Relaxed structures: Ge3Si3N8

The amount of Sb in Ge3Si3N8 was varied, by putting it in place of one Ge atom in cells of 42 and 28 atoms. In each cell the atoms and the lattice relaxed.

Sb substituting for Ge in Ge3Si3N8 (P-6), 11.1% Sb, spin-polarized, relaxed in PBE (VASP):
42
Lattice="7.9845 -0.0164 0 -4.0065 6.841 0 0 0 9.1254" pbc="T T T"
Ge 5.611 1.145 0
Sb 2.281 1.687 0
N 4.24 2.345 0
N -0.959 2.375 0
Ge 4.3 4.173 0
N 2.459 4.705 0
N -1.352 6.483 0
N 5.58 0.102 1.52
N 0.016 4.555 1.545
Si 1.646 5.199 1.53
Si -1.368 5.628 1.538
Si -0.292 2.838 1.575
N 5.108 4.734 1.552
N 1.159 1.931 1.703
Ge 5.425 1.15 3.042
N 3.937 2.268 3.03
Ge 4.212 4.109 3.047
N 2.44 4.744 3.049
Ge 2.234 1.529 3.098
N -1.159 2.412 3.063
N -1.356 6.542 3.059
N 5.517 0.103 4.563
N 1.249 1.98 4.563
Si -0.3 2.808 4.563
N -0.003 4.532 4.563
N 5.093 4.69 4.563
Si 1.623 5.197 4.563
Si -1.385 5.61 4.563
Ge 2.234 1.529 6.027
Ge 5.425 1.15 6.083
N 3.937 2.268 6.095
N -1.159 2.412 6.063
Ge 4.212 4.109 6.079
N 2.44 4.744 6.077
N -1.356 6.542 6.066
N 1.159 1.931 7.422
N 5.58 0.102 7.605
Si -0.292 2.838 7.551
N 0.016 4.555 7.58
N 5.108 4.734 7.574
Si 1.646 5.199 7.596
Si -1.368 5.628 7.587

Sb substituting for Ge in Ge3Si3N8 (P-6), 16.7% Sb, spin-polarized, relaxed in PBE (VASP):
28
Lattice="0 0 -6.1002 4.0418 -6.8479 0 -4.0029 -6.8255 0" pbc="T T T"
N 0.053 -9.129 -4.554
Si 1.686 -8.478 -4.568
Si -1.336 -8.057 -4.564
N 1.603 -6.729 -4.575
Si -0.281 -10.842 -4.53
N 1.135 -2.081 -4.547
N -2.864 -4.908 -4.429
N -1.198 -11.219 -3.05
N 2.496 -8.938 -3.05
N -1.294 -7.127 -3.05
Ge 1.434 -5.678 -3.05
Ge -1.769 -5.313 -3.05
N -0.066 -4.56 -3.05
Ge 0.239 -2.713 -3.05
N -2.864 -4.908 -1.672
Si -0.281 -10.842 -1.57
N 1.135 -2.081 -1.553
N 0.053 -9.129 -1.546
Si 1.686 -8.478 -1.532
Si -1.336 -8.057 -1.536
N 1.603 -6.729 -1.525
N -0.962 -11.294 0
N 2.506 -8.971 0
N -1.314 -7.205 0
Ge 1.625 -5.682 0
Sb -1.712 -5.155 0
N 0.25 -4.476 0
Ge 0.318 -2.643 0
